Relaxed structures: Sn4PbSe5

A uniaxial stress strained Sn4PbSe5 along [100]. Positive strain is tensile. Indices refer to the conventional cell of the ordered crystal (I4/m). On the cubic axes of the simpler crystal in which Pb and Sn aren't told apart, [100] is of the type <310>. The atoms and the rest of the lattice relaxed, so that the only stress is the imposed one.

Sn4PbSe5 (I4/m), relaxed in SG4 (VASP):
{"group": "I4/m", "cell": {"a": 9.431, "c": 5.959}, "sites": [["Pb", "2b", 0, 0, 0.5], ["Se", "2a", 0, 0, 0], ["Se", "8h", 0.1008, 0.3053, 0.5], ["Sn", "8h", 0.1016, 0.2998, 0]]}

Sn4PbSe5 (I4/m), -1.2% uniaxial strain along [100], relaxed in r2SCAN (VASP):
{"group": "C2/m", "cell": {"a": 13.429, "b": 6.056, "c": 9.464, "beta": 134.26}, "sites": [["Pb", "2b", 0, 0.5, 0], ["Se", "2a", 0, 0, 0], ["Se", "4i", 0.1007, 0.5, 0.4056], ["Se", "4i", 0.1949, 0, 0.7953], ["Sn", "4i", 0.1004, 0, 0.4008], ["Sn", "4i", 0.1996, 0.5, 0.7999]]}

Sn4PbSe5 (I4/m), -1.2% uniaxial strain along [100], relaxed in PBEsol (VASP):
{"group": "C2/m", "cell": {"a": 13.267, "b": 5.985, "c": 9.355, "beta": 134.2}, "sites": [["Pb", "2b", 0, 0.5, 0], ["Se", "2a", 0, 0, 0], ["Se", "4i", 0.1009, 0.5, 0.4058], ["Se", "4i", 0.195, 0, 0.7958], ["Sn", "4i", 0.1014, 0, 0.4013], ["Sn", "4i", 0.2001, 0.5, 0.8014]]}

Sn4PbSe5 (I4/m), -1.2% uniaxial strain along [100], relaxed in SG4 (VASP):
{"group": "C2/m", "cell": {"a": 13.211, "b": 5.962, "c": 9.319, "beta": 134.16}, "sites": [["Pb", "2b", 0, 0.5, 0], ["Se", "2a", 0, 0, 0], ["Se", "4i", 0.1009, 0.5, 0.4061], ["Se", "4i", 0.1946, 0, 0.7954], ["Sn", "4i", 0.1018, 0, 0.4015], ["Sn", "4i", 0.2002, 0.5, 0.8019]]}

Sn4PbSe5 (I4/m), +1.2% uniaxial strain along [100], relaxed in r2SCAN (VASP):
{"group": "C2/m", "cell": {"a": 13.542, "b": 6.047, "c": 9.54, "beta": 134.29}, "sites": [["Pb", "2b", 0, 0.5, 0], ["Se", "2a", 0, 0, 0], ["Se", "4i", 0.1004, 0.5, 0.4055], ["Se", "4i", 0.1948, 0, 0.795], ["Sn", "4i", 0.0998, 0, 0.4005], ["Sn", "4i", 0.1993, 0.5, 0.799]]}

Sn4PbSe5 (I4/m), +1.2% uniaxial strain along [100], relaxed in PBEsol (VASP):
{"group": "C2/m", "cell": {"a": 13.372, "b": 5.978, "c": 9.427, "beta": 134.23}, "sites": [["Pb", "2b", 0, 0.5, 0], ["Se", "2a", 0, 0, 0], ["Se", "4i", 0.101, 0.5, 0.4058], ["Se", "4i", 0.1951, 0, 0.7958], ["Sn", "4i", 0.1013, 0, 0.4013], ["Sn", "4i", 0.2, 0.5, 0.8012]]}

Sn4PbSe5 (I4/m), +1.2% uniaxial strain along [100], relaxed in SG4 (VASP):
{"group": "C2/m", "cell": {"a": 13.311, "b": 5.955, "c": 9.387, "beta": 134.19}, "sites": [["Pb", "2b", 0, 0.5, 0], ["Se", "2a", 0, 0, 0], ["Se", "4i", 0.101, 0.5, 0.4062], ["Se", "4i", 0.1947, 0, 0.7954], ["Sn", "4i", 0.1016, 0, 0.4015], ["Sn", "4i", 0.2001, 0.5, 0.8016]]}

Sn4PbSe5 (I4/m), +2.4% uniaxial strain along [100], relaxed in r2SCAN (VASP):
{"group": "C2/m", "cell": {"a": 13.548, "b": 6.041, "c": 9.506, "beta": 133.62}, "sites": [["Pb", "2b", 0, 0.5, 0], ["Se", "2a", 0, 0, 0], ["Se", "4i", 0.1005, 0.5, 0.4056], ["Se", "4i", 0.1947, 0, 0.7947], ["Sn", "4i", 0.0996, 0, 0.4004], ["Sn", "4i", 0.1992, 0.5, 0.7986]]}

Sn4PbSe5 (I4/m), +2.4% uniaxial strain along [100], relaxed in PBEsol (VASP):
{"group": "C2/m", "cell": {"a": 13.362, "b": 5.973, "c": 9.388, "beta": 133.49}, "sites": [["Pb", "2b", 0, 0.5, 0], ["Se", "2a", 0, 0, 0], ["Se", "4i", 0.1011, 0.5, 0.4059], ["Se", "4i", 0.1951, 0, 0.7957], ["Sn", "4i", 0.1013, 0, 0.4014], ["Sn", "4i", 0.2, 0.5, 0.801]]}

Sn4PbSe5 (I4/m), +2.4% uniaxial strain along [100], relaxed in SG4 (VASP):
{"group": "C2/m", "cell": {"a": 13.293, "b": 5.951, "c": 9.346, "beta": 133.41}, "sites": [["Pb", "2b", 0, 0.5, 0], ["Se", "2a", 0, 0, 0], ["Se", "4i", 0.1011, 0.5, 0.4063], ["Se", "4i", 0.1946, 0, 0.7953], ["Sn", "4i", 0.1017, 0, 0.4016], ["Sn", "4i", 0.2001, 0.5, 0.8015]]}

Sn4PbSe5 (I4/m), +2.4% uniaxial strain along [100], other dimensions held, relaxed in r2SCAN (VASP):
{"group": "C2/m", "cell": {"a": 13.71, "b": 6.052, "c": 9.579, "beta": 134.32}, "sites": [["Pb", "2b", 0, 0.5, 0], ["Se", "2a", 0, 0, 0], ["Se", "4i", 0.0986, 0.5, 0.4042], ["Se", "4i", 0.1939, 0, 0.7935], ["Sn", "4i", 0.0965, 0, 0.3976], ["Sn", "4i", 0.1978, 0.5, 0.7959]]}

Sn4PbSe5 (I4/m), +2.4% uniaxial strain along [100], other dimensions held, relaxed in PBEsol (VASP):
{"group": "C2/m", "cell": {"a": 13.552, "b": 5.982, "c": 9.468, "beta": 134.32}, "sites": [["Pb", "2b", 0, 0.5, 0], ["Se", "2a", 0, 0, 0], ["Se", "4i", 0.101, 0.5, 0.4057], ["Se", "4i", 0.1951, 0, 0.7959], ["Sn", "4i", 0.1011, 0, 0.4011], ["Sn", "4i", 0.1998, 0.5, 0.8009]]}

Sn4PbSe5 (I4/m), +2.4% uniaxial strain along [100], other dimensions held, relaxed in SG4 (VASP):
{"group": "C2/m", "cell": {"a": 13.499, "b": 5.958, "c": 9.432, "beta": 134.32}, "sites": [["Pb", "2b", 0, 0.5, 0], ["Se", "2a", 0, 0, 0], ["Se", "4i", 0.101, 0.5, 0.4061], ["Se", "4i", 0.1946, 0, 0.7954], ["Sn", "4i", 0.1016, 0, 0.4015], ["Sn", "4i", 0.1999, 0.5, 0.8014]]}
